TiW2VC2 (Pm)

This crystal was derived from TiTa2VC2 (Pm; itself made from Ta2C by substitution) by replacing Ta by W.

We optimised the atoms and lattice with plane-wave r2SCAN in VASP, keeping the symmetry. For comparison we relaxed it with the machine-learned potential PET-MAD-S 1.6.

Computing times, on virtual CPUs of a shared server
Method | k-points | One run
r2SCAN (VASP) | 8×13×8 | not given
r2SCAN (GPAW) | 8×13×8 | 4.5 min on 8 CPUs
SCAN (GPAW) | 8×13×8 | 4.8 min on 8 CPUs
PET-MAD-S 1.6 | n/a | under 1 s on 1 CPU
One run is the wall time to compute the 6-atom cell from scratch, at fixed geometry with those k-points, plus any analysis of its bands, orbitals and charges, which differs between methods.

The density of states is a broadened average over interpolated bands, and can be 20% or more from the value at the Fermi level itself. The formation energy's elemental references include diamond-cubic C.

data_TiW2VC2
_symmetry_space_group_name_H-M 'Pm'
_symmetry_Int_Tables_number 6
_cell_length_a 4.66
_cell_length_b 3.009
_cell_length_c 5.182
_cell_angle_alpha 90
_cell_angle_beta 90.15
_cell_angle_gamma 90
loop_
_atom_site_label
_atom_site_fract_x
_atom_site_fract_y
_atom_site_fract_z
C1 0.9929 0 0.0028
C2 0.998 0.5 0.4963
Ti1 0.2587 0.5 0.8352
V1 0.7479 0.5 0.1685
W1 0.7496 0 0.6681
W2 0.253 0 0.3291

Formation energy (eV/atom): r2SCAN gives −0.448, PET-MAD-S 1.6 gives −0.449
Volume per atom (Å³): r2SCAN gives 12.11, PET-MAD-S 1.6 gives 12.06
Bulk modulus (GPa): PET-MAD-S 1.6 gives 267
Density of states within 0.4 eV of E_F (states/eV per atom): r2SCAN gives 0.42

It has no band gap in r2SCAN, and the states at the Fermi level are mainly W d and V d.

At 0 K, PET-MAD-S 1.6 finds no imaginary vibration in a supercell of 48 atoms.